Pb2FeTaO6 (P4/mmm)

The starting structure is that of BaTiO3 (Pm-3m), with Ba replaced by Pb and Ti replaced by equal parts of Fe and Ta in one ordered arrangement.

Method
PBEsol: plane-wave DFT, gave the structure
PET-OMat-S: machine-learned potential, relaxed for itself
r2SCAN: meta-GGA DFT, relaxed for itself

Computing times, on virtual CPUs of a shared Intel Xeon (Granite Rapids) server
Method | k-points | One run
PBEsol | 9×9×4 | 2.4 min on 1 CPU
r2SCAN | 9×9×4 | 3.5 min on 1 CPU
HSE06 | 5×5×2 | 1.9 min on 4 CPUs
PET-OMat-S | n/a | under 1 s on 1 CPU
One run is the wall time to compute the 10-atom cell from scratch, at fixed geometry with those k-points, plus any analysis of its bands, orbitals and charges, which differs between methods.

A machine-learned potential finds that this structure, once disturbed, distorts and gains at least 7 meV per atom. PBEsol often misses the gap of magnetic compounds like this one. Bulk Pb2FeTaO6 was computed with parallel spins. At its relaxed geometry under PBEsol, the lower of two antiparallel starts ends about 45 meV per magnetic atom lower, so the moment, gap and stability given are not the ground state's.

Structure
The crystal is tetragonal (P4/mmm). Its primitive cell in JSON:
{"lattice_angstrom": [[-3.9432, 0.0, 0.0], [0.0, -3.9432, 0.0], [0.0, 0.0, 8.0255]], "species": ["O", "O", "O", "O", "O", "O", "Fe", "Ta", "Pb", "Pb"], "fractional": [[0.0, 0.0, 0.2466], [0.5, 0.0, 0.0], [0.0, 0.5, 0.0], [0.0, 0.0, 0.7534], [0.5, 0.0, 0.5], [0.0, 0.5, 0.5], [0.0, 0.0, 0.5], [0.0, 0.0, 0.0], [0.5, 0.5, 0.2832], [0.5, 0.5, 0.7168]]}

Properties
Property | Method and value
Formation energy (eV/atom) | PBEsol gives −1.807
Spin moment per atom (μB) | PBEsol gives 0.36, r2SCAN gives 0.49
Volume per atom (Å³) | PBEsol gives 12.48, PET-OMat-S gives 13.21
Bulk modulus (GPa) | PBEsol gives 139, PET-OMat-S gives 160

It has no band gap in PBEsol, and the states at the Fermi level are mainly Fe d.

Stability
At 0 K, PBEsol finds it unstable in this magnetic order.